Relaxed structures: Ru4GeSi3

In Ru4GeSi3, one Si atom in 12 was replaced by B, Sb or Bi. All runs used one cell of 32 atoms, in which the atoms and the lattice relaxed.

B substituting for Si in Ru4GeSi3 (R3), 1 in 12, relaxed in PBEsol:
32
Lattice="-6.5959 -4.6759 0 -0.075 4.7053 -6.6499 0.0756 -4.706 -6.6504" pbc="T T T"
Si -2.736 -0.742 -11.623
Ru -0.782 0.605 -11.624
Ru -3.288 -2.939 -10.834
Ge -5.563 -3.087 -9.971
Ru -0.848 -1.745 -9.991
Si -1.7 0.755 -9.404
Si -3.305 -1.567 -8.906
Si -5.987 -5.444 -8.303
Ru -4.052 -4.065 -8.304
Si -6.063 -0.737 -8.284
Ru -4.119 0.624 -8.329
Ru -6.515 -7.647 -7.515
Ru -6.606 -2.937 -7.477
Ru -1.643 -0.619 -7.48
Ru -4.113 -6.401 -6.662
Ge -2.201 -3.071 -6.636
Ru -4.15 -1.671 -6.603
Ge -2.317 1.579 -6.632
Si -4.945 -3.915 -6.072
Si -4.991 0.774 -6.08
Si 0 -1.59 -5.578
Si -6.617 -1.544 -5.569
B -2.828 -0.812 -4.957
Ru -0.921 0.511 -4.976
Ru -4.92 -5.289 -4.151
Ru -3.253 -2.876 -4.212
Ru -4.904 -0.596 -4.153
Ge -5.551 -3.083 -3.346
Ru -0.858 -1.737 -3.304
Si -1.722 0.729 -2.763
Si -3.285 -1.537 -2.269
Ru -1.639 -0.605 -0.795

Sb substituting for Si in Ru4GeSi3 (R3), 1 in 12, relaxed in PBEsol:
32
Lattice="-6.7397 -4.7862 -0.005 -0.043 4.7617 -6.6883 0.0322 -4.7606 -6.6874" pbc="T T T"
Si -5.161 -4.003 -12.808
Si -2.8 -0.789 -11.674
Ru -3.336 -2.988 -10.862
Ru -5.135 -5.392 -10.849
Ge -5.644 -3.16 -10.025
Ru -0.897 -1.711 -10.025
Si -1.685 0.758 -9.473
Si -1.627 -3.947 -9.437
Si -3.374 -1.574 -8.952
Si -6.165 -5.547 -8.35
Ru -4.184 -4.235 -8.356
Si -6.185 -0.807 -8.363
Ru -4.251 0.584 -8.319
Ru -6.73 -3.021 -7.592
Ru -0.001 -2.964 -7.556
Ru -1.686 -0.603 -7.523
Ru -4.324 -1.823 -6.752
Ge -2.313 -3.207 -6.736
Ge -2.28 1.65 -6.711
Ru -4.247 -6.55 -6.644
Si -5.076 -4.042 -6.121
Si -6.651 -6.362 -5.61
Si -0.041 3.16 -5.623
Ru -0.816 -4.169 -5.045
Sb -2.769 -0.761 -5.008
Ru -0.688 0.685 -5.016
Ru -3.362 -3.085 -4.153
Ru -5.001 -5.407 -4.132
Ru -0.846 -1.767 -3.361
Ge -5.673 -3.157 -3.33
Si -3.398 -1.671 -2.206
Ru -1.671 -0.655 -0.856

Bi substituting for Si in Ru4GeSi3 (R3), 1 in 12, relaxed in PBEsol:
32
Lattice="-6.7766 -4.812 -0.0072 -0.0383 4.7772 -6.7023 0.0216 -4.774 -6.6998" pbc="T T T"
Si -5.238 -4.019 -12.834
Si -2.82 -0.785 -11.695
Ru -5.217 -5.405 -10.864
Ru -3.349 -2.969 -10.864
Ru -0.91 -1.708 -10.05
Ge -5.654 -3.172 -10.039
Si -1.67 0.766 -9.501
Si -1.627 -3.943 -9.447
Si -3.389 -1.559 -8.968
Si -6.203 -5.573 -8.377
Ru -4.212 -4.281 -8.372
Si -6.212 -0.822 -8.378
Ru -4.29 0.586 -8.318
Ru -6.766 -3.047 -7.618
Ru -0.029 -2.961 -7.582
Ru -1.685 -0.589 -7.563
Ge -2.348 -3.241 -6.77
Ru -4.371 -1.857 -6.804
Ge -2.281 1.665 -6.731
Ru -4.29 -6.583 -6.634
Si -5.107 -4.07 -6.135
Si -6.669 -6.389 -5.622
Si -0.043 3.169 -5.645
Ru -0.842 -4.183 -5.072
Bi -2.796 -0.771 -5.019
Ru -0.659 0.707 -5.028
Ru -5.028 -5.427 -4.129
Ru -3.379 -3.139 -4.136
Ru -0.818 -1.78 -3.363
Ge -5.702 -3.167 -3.335
Si -3.427 -1.714 -2.185
Ru -1.677 -0.677 -0.87
